Relaxed structures: C4F12O5Sb2

Hydrostatic pressure was applied to C4F12O5Sb2. The atoms and the lattice relaxed at each pressure.

C4F12O5Sb2 (C2/c), relaxed in r2SCAN+D3(BJ) (our DFT code):
{"group": "C2/c", "cell": {"a": 12.353, "b": 13.571, "c": 9.147, "beta": 123.22}, "sites": [["C", "8f", 0.1756, 0.4378, 0.3398], ["C", "8f", 0.2043, 0.0066, 0.0787], ["F", "8f", 0.0509, 0.3924, 0.6394], ["F", "8f", 0.073, 0.2232, 0.0151], ["F", "8f", 0.1022, 0.0447, 0.4547], ["F", "8f", 0.1811, 0.0362, 0.1967], ["F", "8f", 0.1844, 0.2469, 0.6042], ["F", "8f", 0.2227, 0.0834, 0.0056], ["O", "4e", 0, 0.2524, 0.25], ["O", "8f", 0.134, 0.425, 0.4367], ["O", "8f", 0.1346, 0.4026, 0.1918], ["Sb", "8f", 0.0276, 0.313, 0.4568]]}

C4F12O5Sb2 (C2/c), relaxed in rVV10 (our DFT code):
{"group": "C2/c", "cell": {"a": 12.441, "b": 13.716, "c": 9.107, "beta": 123.23}, "sites": [["C", "8f", 0.1779, 0.4386, 0.3422], ["C", "8f", 0.2012, 0.0065, 0.0741], ["F", "8f", 0.0509, 0.3941, 0.6457], ["F", "8f", 0.0734, 0.2225, 0.0084], ["F", "8f", 0.0986, 0.0465, 0.4499], ["F", "8f", 0.1778, 0.0375, 0.1938], ["F", "8f", 0.187, 0.2471, 0.6116], ["F", "8f", 0.2178, 0.0831, 0.9965], ["O", "4e", 0, 0.2491, 0.25], ["O", "8f", 0.1353, 0.4268, 0.4397], ["O", "8f", 0.1384, 0.403, 0.1928], ["Sb", "8f", 0.0274, 0.3126, 0.4602]]}

C4F12O5Sb2 (C2/c), relaxed in vdW-DF3-opt1 (Quantum ESPRESSO):
{"group": "C2/c", "cell": {"a": 12.401, "b": 13.538, "c": 8.999, "beta": 123.35}, "sites": [["C", "8f", 0.1757, 0.4395, 0.3388], ["C", "8f", 0.2027, 0.0071, 0.076], ["F", "8f", 0.0534, 0.396, 0.6483], ["F", "8f", 0.0664, 0.2213, 0], ["F", "8f", 0.1006, 0.0476, 0.4523], ["F", "8f", 0.1794, 0.039, 0.1966], ["F", "8f", 0.1912, 0.2509, 0.6127], ["F", "8f", 0.2177, 0.0839, 0.9953], ["O", "4e", 0, 0.2488, 0.25], ["O", "8f", 0.1307, 0.4298, 0.4346], ["O", "8f", 0.1382, 0.4012, 0.1899], ["Sb", "8f", 0.0291, 0.3135, 0.4615]]}

C4F12O5Sb2 (C2/c), relaxed in r2SCAN+D4 (our DFT code):
{"group": "C2/c", "cell": {"a": 12.344, "b": 13.554, "c": 9.153, "beta": 123.11}, "sites": [["C", "8f", 0.1753, 0.4378, 0.3391], ["C", "8f", 0.205, 0.0069, 0.08], ["F", "8f", 0.0506, 0.3923, 0.6388], ["F", "8f", 0.0729, 0.2229, 0.0151], ["F", "8f", 0.1028, 0.044, 0.4558], ["F", "8f", 0.1817, 0.0364, 0.1979], ["F", "8f", 0.1843, 0.2468, 0.6034], ["F", "8f", 0.2241, 0.0839, 0.0078], ["O", "4e", 0, 0.2521, 0.25], ["O", "8f", 0.1336, 0.425, 0.4359], ["O", "8f", 0.1346, 0.4023, 0.1915], ["Sb", "8f", 0.0275, 0.3128, 0.4565]]}

C4F12O5Sb2 (C2/c), relaxed in HSE06+D3(BJ) (our DFT code):
{"group": "C2/c", "cell": {"a": 12.397, "b": 13.801, "c": 9.355, "beta": 123.01}, "sites": [["C", "8f", 0.1759, 0.4356, 0.3462], ["C", "8f", 0.2068, 0.0052, 0.0757], ["F", "8f", 0.0419, 0.3895, 0.626], ["F", "8f", 0.0868, 0.2275, 0.036], ["F", "8f", 0.1058, 0.0404, 0.448], ["F", "8f", 0.172, 0.2424, 0.5956], ["F", "8f", 0.181, 0.0305, 0.1893], ["F", "8f", 0.2317, 0.0826, 0.016], ["O", "4e", 0, 0.2554, 0.25], ["O", "8f", 0.1328, 0.4046, 0.1996], ["O", "8f", 0.1379, 0.4189, 0.4431], ["Sb", "8f", 0.0224, 0.3126, 0.4497]]}

C4F12O5Sb2 (C2/c), at 1 GPa, relaxed in r2SCAN+D3(BJ) (our DFT code):
{"group": "C2/c", "cell": {"a": 12.174, "b": 13.315, "c": 8.798, "beta": 123.45}, "sites": [["C", "8f", 0.1768, 0.4393, 0.3385], ["C", "8f", 0.1992, 0.0072, 0.0733], ["F", "8f", 0.0581, 0.394, 0.657], ["F", "8f", 0.0658, 0.2208, 0.9952], ["F", "8f", 0.0964, 0.0489, 0.4512], ["F", "8f", 0.1768, 0.0413, 0.1948], ["F", "8f", 0.1929, 0.2482, 0.6167], ["F", "8f", 0.213, 0.0827, 0.9877], ["O", "4e", 0, 0.2495, 0.25], ["O", "8f", 0.1326, 0.4278, 0.4369], ["O", "8f", 0.136, 0.4021, 0.1855], ["Sb", "8f", 0.0306, 0.3125, 0.4656]]}

C4F12O5Sb2 (C2/c), at 1 GPa, relaxed in rVV10 (our DFT code):
{"group": "C2/c", "cell": {"a": 12.287, "b": 13.471, "c": 8.794, "beta": 123.62}, "sites": [["C", "8f", 0.1788, 0.44, 0.3409], ["C", "8f", 0.1966, 0.007, 0.0688], ["F", "8f", 0.0588, 0.3955, 0.6625], ["F", "8f", 0.0656, 0.2202, 0.9887], ["F", "8f", 0.0934, 0.0507, 0.4469], ["F", "8f", 0.1741, 0.0426, 0.1915], ["F", "8f", 0.1958, 0.2485, 0.6235], ["F", "8f", 0.2084, 0.0822, 0.9785], ["O", "4e", 0, 0.246, 0.25], ["O", "8f", 0.1338, 0.4294, 0.4394], ["O", "8f", 0.1393, 0.4025, 0.1867], ["Sb", "8f", 0.0307, 0.312, 0.4684]]}

C4F12O5Sb2 (C2/c), at 1 GPa, relaxed in vdW-DF3-opt1 (Quantum ESPRESSO):
{"group": "C2/c", "cell": {"a": 12.229, "b": 13.317, "c": 8.702, "beta": 123.73}, "sites": [["C", "8f", 0.177, 0.4406, 0.3375], ["C", "8f", 0.1975, 0.0073, 0.0709], ["F", "8f", 0.0595, 0.2193, 0.9816], ["F", "8f", 0.0615, 0.397, 0.665], ["F", "8f", 0.0948, 0.0521, 0.4498], ["F", "8f", 0.175, 0.0435, 0.1943], ["F", "8f", 0.1996, 0.2515, 0.624], ["F", "8f", 0.2077, 0.0826, 0.9778], ["O", "4e", 0, 0.2459, 0.25], ["O", "8f", 0.1304, 0.4316, 0.4353], ["O", "8f", 0.1386, 0.401, 0.1835], ["Sb", "8f", 0.0324, 0.3128, 0.4695]]}

C4F12O5Sb2 (C2/c), at 1 GPa, relaxed in r2SCAN+D4 (our DFT code):
{"group": "C2/c", "cell": {"a": 12.172, "b": 13.311, "c": 8.798, "beta": 123.45}, "sites": [["C", "8f", 0.1767, 0.4393, 0.3383], ["C", "8f", 0.1993, 0.0072, 0.0734], ["F", "8f", 0.0582, 0.3941, 0.657], ["F", "8f", 0.0656, 0.2207, 0.9951], ["F", "8f", 0.0966, 0.049, 0.4515], ["F", "8f", 0.1769, 0.0412, 0.195], ["F", "8f", 0.193, 0.2484, 0.6166], ["F", "8f", 0.2131, 0.0827, 0.9878], ["O", "4e", 0, 0.2495, 0.25], ["O", "8f", 0.1324, 0.4279, 0.4366], ["O", "8f", 0.136, 0.402, 0.1854], ["Sb", "8f", 0.0306, 0.3126, 0.4655]]}

C4F12O5Sb2 (C2/c), at 1 GPa, relaxed in HSE06+D3(BJ) (our DFT code):
{"group": "C2/c", "cell": {"a": 12.229, "b": 13.474, "c": 8.927, "beta": 123.45}, "sites": [["C", "8f", 0.1772, 0.438, 0.3441], ["C", "8f", 0.2004, 0.0062, 0.0694], ["F", "8f", 0.0514, 0.3927, 0.6474], ["F", "8f", 0.0751, 0.224, 0.01], ["F", "8f", 0.0987, 0.0465, 0.4447], ["F", "8f", 0.1767, 0.0369, 0.1883], ["F", "8f", 0.1843, 0.2461, 0.6117], ["F", "8f", 0.2179, 0.0823, 0.9927], ["O", "4e", 0, 0.2527, 0.25], ["O", "8f", 0.1348, 0.4245, 0.4417], ["O", "8f", 0.1356, 0.4033, 0.1924], ["Sb", "8f", 0.0268, 0.3129, 0.4607]]}

C4F12O5Sb2 (C2/c), at 2 GPa, relaxed in r2SCAN+D3(BJ) (our DFT code):
{"group": "C2/c", "cell": {"a": 12.07, "b": 13.153, "c": 8.581, "beta": 123.72}, "sites": [["C", "8f", 0.1774, 0.4402, 0.3372], ["C", "8f", 0.1958, 0.0073, 0.0697], ["F", "8f", 0.0604, 0.2194, 0.9813], ["F", "8f", 0.0646, 0.3946, 0.67], ["F", "8f", 0.093, 0.0524, 0.4503], ["F", "8f", 0.1742, 0.0449, 0.1932], ["F", "8f", 0.1989, 0.2487, 0.6249], ["F", "8f", 0.2058, 0.0815, 0.9744], ["O", "4e", 0, 0.2474, 0.25], ["O", "8f", 0.1321, 0.4292, 0.4371], ["O", "8f", 0.1357, 0.4021, 0.1802], ["Sb", "8f", 0.0332, 0.312, 0.4717]]}

C4F12O5Sb2 (C2/c), at 2 GPa, relaxed in rVV10 (our DFT code):
{"group": "C2/c", "cell": {"a": 12.181, "b": 13.318, "c": 8.588, "beta": 123.87}, "sites": [["C", "8f", 0.179, 0.4408, 0.3389], ["C", "8f", 0.1936, 0.007, 0.0662], ["F", "8f", 0.0601, 0.2188, 0.9748], ["F", "8f", 0.0657, 0.3957, 0.6753], ["F", "8f", 0.0903, 0.0542, 0.4474], ["F", "8f", 0.1719, 0.0461, 0.1905], ["F", "8f", 0.2014, 0.0806, 0.9661], ["F", "8f", 0.202, 0.249, 0.631], ["O", "4e", 0, 0.2439, 0.25], ["O", "8f", 0.1332, 0.4306, 0.439], ["O", "8f", 0.1387, 0.4025, 0.1808], ["Sb", "8f", 0.0333, 0.3114, 0.4743]]}

C4F12O5Sb2 (C2/c), at 2 GPa, relaxed in vdW-DF3-opt1 (Quantum ESPRESSO):
{"group": "C2/c", "cell": {"a": 12.106, "b": 13.173, "c": 8.506, "beta": 123.88}, "sites": [["C", "8f", 0.1774, 0.4415, 0.3358], ["C", "8f", 0.1945, 0.0075, 0.0686], ["F", "8f", 0.0556, 0.2182, 0.9695], ["F", "8f", 0.0678, 0.3968, 0.6772], ["F", "8f", 0.0915, 0.055, 0.4512], ["F", "8f", 0.173, 0.0476, 0.1936], ["F", "8f", 0.201, 0.081, 0.9656], ["F", "8f", 0.2047, 0.2511, 0.6309], ["O", "4e", 0, 0.2437, 0.25], ["O", "8f", 0.1304, 0.4323, 0.4357], ["O", "8f", 0.1378, 0.4014, 0.1778], ["Sb", "8f", 0.0347, 0.3119, 0.475]]}

C4F12O5Sb2 (C2/c), at 2 GPa, relaxed in r2SCAN+D4 (our DFT code):
{"group": "C2/c", "cell": {"a": 12.069, "b": 13.15, "c": 8.581, "beta": 123.72}, "sites": [["C", "8f", 0.1773, 0.4402, 0.337], ["C", "8f", 0.1959, 0.0072, 0.0699], ["F", "8f", 0.0601, 0.2193, 0.981], ["F", "8f", 0.0647, 0.3947, 0.6699], ["F", "8f", 0.0931, 0.0525, 0.4505], ["F", "8f", 0.1742, 0.0447, 0.1934], ["F", "8f", 0.1991, 0.249, 0.6248], ["F", "8f", 0.2058, 0.0814, 0.9747], ["O", "4e", 0, 0.2474, 0.25], ["O", "8f", 0.1319, 0.4293, 0.4368], ["O", "8f", 0.1358, 0.402, 0.1801], ["Sb", "8f", 0.0332, 0.3121, 0.4716]]}

C4F12O5Sb2 (C2/c), at 2 GPa, relaxed in HSE06+D3(BJ) (our DFT code):
{"group": "C2/c", "cell": {"a": 12.118, "b": 13.272, "c": 8.69, "beta": 123.71}, "sites": [["C", "8f", 0.1777, 0.4392, 0.3416], ["C", "8f", 0.1969, 0.0065, 0.067], ["F", "8f", 0.0588, 0.394, 0.6611], ["F", "8f", 0.0675, 0.222, 0.9934], ["F", "8f", 0.0951, 0.0503, 0.4448], ["F", "8f", 0.1742, 0.0408, 0.1884], ["F", "8f", 0.1921, 0.2475, 0.6207], ["F", "8f", 0.2101, 0.0816, 0.9799], ["O", "4e", 0, 0.2505, 0.25], ["O", "8f", 0.1335, 0.4269, 0.4403], ["O", "8f", 0.1358, 0.4028, 0.1864], ["Sb", "8f", 0.03, 0.3126, 0.4675]]}

C4F12O5Sb2 (C2/c), at 3 GPa, relaxed in r2SCAN+D3(BJ) (our DFT code):
{"group": "C2/c", "cell": {"a": 11.985, "b": 13.043, "c": 8.416, "beta": 123.94}, "sites": [["C", "8f", 0.1777, 0.4409, 0.3361], ["C", "8f", 0.1932, 0.0073, 0.0669], ["F", "8f", 0.0569, 0.2187, 0.9711], ["F", "8f", 0.0704, 0.3944, 0.681], ["F", "8f", 0.0904, 0.0552, 0.4506], ["F", "8f", 0.1724, 0.048, 0.1917], ["F", "8f", 0.1997, 0.0799, 0.9631], ["F", "8f", 0.2034, 0.2487, 0.6311], ["O", "4e", 0, 0.2458, 0.25], ["O", "8f", 0.1321, 0.4299, 0.4377], ["O", "8f", 0.135, 0.4026, 0.1754], ["Sb", "8f", 0.0352, 0.3115, 0.4765]]}

C4F12O5Sb2 (C2/c), at 3 GPa, relaxed in rVV10 (our DFT code):
{"group": "C2/c", "cell": {"a": 12.09, "b": 13.218, "c": 8.427, "beta": 124.11}, "sites": [["C", "8f", 0.1792, 0.4416, 0.3378], ["C", "8f", 0.191, 0.0071, 0.0635], ["F", "8f", 0.0571, 0.2183, 0.9652], ["F", "8f", 0.0718, 0.395, 0.6868], ["F", "8f", 0.0878, 0.057, 0.4488], ["F", "8f", 0.1704, 0.0496, 0.1889], ["F", "8f", 0.1948, 0.0788, 0.954], ["F", "8f", 0.2064, 0.2487, 0.6369], ["O", "4e", 0, 0.2424, 0.25], ["O", "8f", 0.1332, 0.4311, 0.4397], ["O", "8f", 0.1376, 0.4032, 0.1759], ["Sb", "8f", 0.0353, 0.3108, 0.4791]]}

C4F12O5Sb2 (C2/c), at 3 GPa, relaxed in vdW-DF3-opt1 (Quantum ESPRESSO):
{"group": "C2/c", "cell": {"a": 12.016, "b": 13.068, "c": 8.355, "beta": 124.06}, "sites": [["C", "8f", 0.1776, 0.4422, 0.3347], ["C", "8f", 0.1921, 0.0077, 0.0662], ["F", "8f", 0.0532, 0.2176, 0.9609], ["F", "8f", 0.0735, 0.3961, 0.6881], ["F", "8f", 0.0891, 0.0574, 0.4518], ["F", "8f", 0.1712, 0.0507, 0.1921], ["F", "8f", 0.1955, 0.0796, 0.9553], ["F", "8f", 0.2086, 0.2504, 0.6363], ["O", "4e", 0, 0.2421, 0.25], ["O", "8f", 0.1306, 0.4326, 0.4366], ["O", "8f", 0.1367, 0.4022, 0.1729], ["Sb", "8f", 0.0365, 0.3112, 0.4794]]}

C4F12O5Sb2 (C2/c), at 3 GPa, relaxed in r2SCAN+D4 (our DFT code):
{"group": "C2/c", "cell": {"a": 11.983, "b": 13.039, "c": 8.418, "beta": 123.92}, "sites": [["C", "8f", 0.1776, 0.4409, 0.3359], ["C", "8f", 0.1934, 0.0073, 0.0672], ["F", "8f", 0.0567, 0.2186, 0.9709], ["F", "8f", 0.0703, 0.3945, 0.6807], ["F", "8f", 0.0906, 0.0552, 0.4508], ["F", "8f", 0.1724, 0.0479, 0.1919], ["F", "8f", 0.1999, 0.08, 0.9636], ["F", "8f", 0.2034, 0.2489, 0.6309], ["O", "4e", 0, 0.2458, 0.25], ["O", "8f", 0.1318, 0.43, 0.4373], ["O", "8f", 0.135, 0.4025, 0.1754], ["Sb", "8f", 0.0351, 0.3115, 0.4763]]}

C4F12O5Sb2 (C2/c), at 3 GPa, relaxed in HSE06+D3(BJ) (our DFT code):
{"group": "C2/c", "cell": {"a": 12.028, "b": 13.135, "c": 8.514, "beta": 123.93}, "sites": [["C", "8f", 0.178, 0.4402, 0.34], ["C", "8f", 0.1943, 0.0069, 0.0646], ["F", "8f", 0.0627, 0.221, 0.9814], ["F", "8f", 0.0648, 0.3946, 0.6721], ["F", "8f", 0.0922, 0.0531, 0.4455], ["F", "8f", 0.1725, 0.0444, 0.1878], ["F", "8f", 0.1975, 0.2481, 0.6272], ["F", "8f", 0.2038, 0.0805, 0.9686], ["O", "4e", 0, 0.2488, 0.25], ["O", "8f", 0.1329, 0.4283, 0.44], ["O", "8f", 0.1355, 0.4029, 0.1816], ["Sb", "8f", 0.0323, 0.3123, 0.4726]]}

C4F12O5Sb2 (C2/c), at 4 GPa, relaxed in r2SCAN+D3(BJ) (our DFT code):
{"group": "C2/c", "cell": {"a": 11.905, "b": 12.96, "c": 8.28, "beta": 124.05}, "sites": [["C", "8f", 0.1779, 0.4416, 0.3351], ["C", "8f", 0.1912, 0.0075, 0.0649], ["F", "8f", 0.0552, 0.2184, 0.9636], ["F", "8f", 0.0754, 0.3937, 0.6908], ["F", "8f", 0.0883, 0.0572, 0.4521], ["F", "8f", 0.1711, 0.0511, 0.1905], ["F", "8f", 0.1946, 0.0784, 0.9535], ["F", "8f", 0.2065, 0.2479, 0.6358], ["O", "4e", 0, 0.2446, 0.25], ["O", "8f", 0.1324, 0.43, 0.4386], ["O", "8f", 0.1339, 0.4034, 0.1709], ["Sb", "8f", 0.0367, 0.3109, 0.4805]]}

C4F12O5Sb2 (C2/c), at 4 GPa, relaxed in rVV10 (our DFT code):
{"group": "C2/c", "cell": {"a": 12.012, "b": 13.142, "c": 8.295, "beta": 124.29}, "sites": [["C", "8f", 0.1794, 0.4424, 0.3371], ["C", "8f", 0.189, 0.0073, 0.0611], ["F", "8f", 0.0562, 0.2183, 0.9589], ["F", "8f", 0.0771, 0.394, 0.697], ["F", "8f", 0.0858, 0.0589, 0.4505], ["F", "8f", 0.1693, 0.053, 0.1871], ["F", "8f", 0.1893, 0.077, 0.9434], ["F", "8f", 0.2093, 0.2478, 0.6416], ["O", "4e", 0, 0.2413, 0.25], ["O", "8f", 0.1335, 0.4312, 0.4408], ["O", "8f", 0.1364, 0.4043, 0.1716], ["Sb", "8f", 0.0367, 0.3103, 0.483]]}

C4F12O5Sb2 (C2/c), at 4 GPa, relaxed in vdW-DF3-opt1 (Quantum ESPRESSO):
{"group": "C2/c", "cell": {"a": 11.938, "b": 13.002, "c": 8.227, "beta": 124.3}, "sites": [["C", "8f", 0.1779, 0.4431, 0.3345], ["C", "8f", 0.1898, 0.0079, 0.063], ["F", "8f", 0.0531, 0.2179, 0.9556], ["F", "8f", 0.0787, 0.395, 0.6984], ["F", "8f", 0.0868, 0.0593, 0.4527], ["F", "8f", 0.1699, 0.054, 0.1895], ["F", "8f", 0.1897, 0.0778, 0.9438], ["F", "8f", 0.2112, 0.2492, 0.6411], ["O", "4e", 0, 0.2411, 0.25], ["O", "8f", 0.1313, 0.4325, 0.4385], ["O", "8f", 0.1355, 0.4036, 0.169], ["Sb", "8f", 0.0377, 0.3108, 0.4832]]}

C4F12O5Sb2 (C2/c), at 4 GPa, relaxed in r2SCAN+D4 (our DFT code):
{"group": "C2/c", "cell": {"a": 11.906, "b": 12.956, "c": 8.282, "beta": 124.07}, "sites": [["C", "8f", 0.1778, 0.4416, 0.335], ["C", "8f", 0.1912, 0.0075, 0.065], ["F", "8f", 0.055, 0.2184, 0.9636], ["F", "8f", 0.0753, 0.3939, 0.6906], ["F", "8f", 0.0884, 0.0573, 0.452], ["F", "8f", 0.1711, 0.051, 0.1905], ["F", "8f", 0.1947, 0.0784, 0.9537], ["F", "8f", 0.2066, 0.2482, 0.6357], ["O", "4e", 0, 0.2446, 0.25], ["O", "8f", 0.1321, 0.4302, 0.4383], ["O", "8f", 0.134, 0.4033, 0.1711], ["Sb", "8f", 0.0366, 0.311, 0.4803]]}

C4F12O5Sb2 (C2/c), at 4 GPa, relaxed in HSE06+D3(BJ) (our DFT code):
{"group": "C2/c", "cell": {"a": 11.945, "b": 13.024, "c": 8.374, "beta": 124.02}, "sites": [["C", "8f", 0.1781, 0.4409, 0.3383], ["C", "8f", 0.1924, 0.0072, 0.0635], ["F", "8f", 0.0595, 0.2201, 0.9722], ["F", "8f", 0.0699, 0.3944, 0.6814], ["F", "8f", 0.0903, 0.055, 0.447], ["F", "8f", 0.1713, 0.0474, 0.1877], ["F", "8f", 0.1994, 0.0796, 0.9606], ["F", "8f", 0.2014, 0.2479, 0.632], ["O", "4e", 0, 0.2472, 0.25], ["O", "8f", 0.1327, 0.4289, 0.4398], ["O", "8f", 0.1348, 0.4032, 0.177], ["Sb", "8f", 0.0341, 0.3117, 0.4766]]}
